Relaxed structures: VTaO4

Hydrostatic pressure was applied to VTaO4. The atoms and the lattice relaxed at each pressure.

VTaO4 (Cmmm), at 10 GPa, spin-polarized, relaxed in PBEsol (VASP):
{"group": "Cmmm", "cell": {"a": 6.475, "b": 6.555, "c": 2.959}, "sites": [["O", "4h", 0.1969, 0.5, 0.5], ["O", "4i", 0, 0.2019, 0], ["Ta", "2d", 0, 0, 0.5], ["V", "2b", 0, 0.5, 0]]}

VTaO4 (Cmmm), at 15 GPa, spin-polarized, relaxed in PBEsol (VASP):
{"group": "Cmmm", "cell": {"a": 6.439, "b": 6.514, "c": 2.943}, "sites": [["O", "4h", 0.1966, 0.5, 0.5], ["O", "4i", 0, 0.2031, 0], ["Ta", "2d", 0, 0, 0.5], ["V", "2b", 0, 0.5, 0]]}

VTaO4 (Cmmm), at 20 GPa, spin-polarized, relaxed in PBEsol (VASP):
{"group": "Cmmm", "cell": {"a": 6.407, "b": 6.478, "c": 2.926}, "sites": [["O", "4h", 0.1964, 0.5, 0.5], ["O", "4i", 0, 0.2043, 0], ["Ta", "2d", 0, 0, 0.5], ["V", "2b", 0, 0.5, 0]]}
